Au2VO3 (C2/c)

The starting structure is that of Ag2TiO3 (C2/c), with Ti replaced by V, and Ag replaced by Au.

Method
VASP relaxed the atoms and the lattice in PBE+U, with PBE PAW potentials (O, V_pv, Au), a 520 eV cutoff, Gaussian smearing of 0.05 eV, U = 3.25 eV on V d and 3×3×5 k-points along the computed cell's own vectors. r2SCAN was run once at that geometry, with no U, from the same starting spins. The spins are collinear and spin–orbit coupling is left out, so no moment has an orbital part. An atom's moment is the part within a sphere round it, so the atoms' moments needn't add up to the cell's. In a test, such moments on V to Ni lay typically 0.2 to 0.4 μB from measured ordered moments. In a test, a search of spin orders like the one below ended with antiparallel spins for three in four known antiferromagnets, and with parallel ones for seven in eight ferromagnets.

Computing times, on virtual CPUs of a shared Intel Xeon server
Method | k-points | Work | Runs | Total CPU time
PBE+U (VASP) | 3×3×5 | 1 cell of 24 atoms, relaxed | 6 | 6.1 h
r2SCAN (VASP) | 3×3×5 | 1 cell of 24 atoms, fixed geometry | 1 | 76 min
A total includes any relaxation, mostly from another method's geometry, and further runs for band edges, spin states, other properties or references, whose cells and meshes can differ.

The atoms moved far, or the cell changed much in shape, as it relaxed. So its bonds may not be those of the starting structure. In a metal, r2SCAN tends to overstate moments. The PBE+U formation energy is against the pure elements, each relaxed by the same method but with no U on V. It includes the fitted corrections of Wang et al. (2021) that the Materials Project uses: −0.687 eV for each O and −1.700 eV for each V. In a test on known compounds, such values lay typically 0.05 eV per atom from measured enthalpies, and over 0.18 in one case of ten. It doesn't show whether the crystal is stable against other compounds.

Structure
The crystal is monoclinic, C2/c (No. 15), with a = 14.475 Å, b = 10.779 Å, c = 5.069 Å, β = 106.9°. These and the sites are of the conventional cell, and the computed one has 24 atoms.

Element | Site | Position | Spin moment in PBE+U (μB) | Spin moment in r2SCAN (μB)
O | 8f | 0.3402, 0.0385, 0.0217 | −0.03 | −0.02
O | 8f | 0.1494, 0.7228, 0.0552 | −0.05 | −0.04
O | 4e | 0, 0.6806, 1/4 | −0.13 | −0.08
O | 4e | 0, 0.4440, 1/4 | −0.04 | −0.02
V | 8f | 0.0864, 0.5957, 0.1156 | 0.53 | 0.41
Au | 8f | 0.2653, 0.3523, 0.2094 | −0.01 | −0.01
Au | 8f | 0.4130, 0.4653, 0.0392 | 0.00 | 0.00

Results
Property | Method and value
Net spin moment of the 24-atom cell | PBE+U gives 1.38 μB, r2SCAN gives 1.19 μB
Formation energy | PBE+U gives −1.267 eV/atom
Volume | PBE+U gives 15.77 Å³ per atom

In PBE+U the state given has parallel spins, and no gap or one of under 0.1 eV. Its spins started with sizes of 3 μB on V. The crystal was first relaxed from a start with parallel spins, and two other patterns of signs were then tried at that geometry. The first state is the one given. The nearest other had parallel spins, with a net moment of 1.25 μB for this cell, and lay 1 meV per atom of V above it. So small a difference leaves the true order open. The relaxation kept the symmetry of the atoms and their starting spins. Any distortions of under 0.02 Å were then averaged out.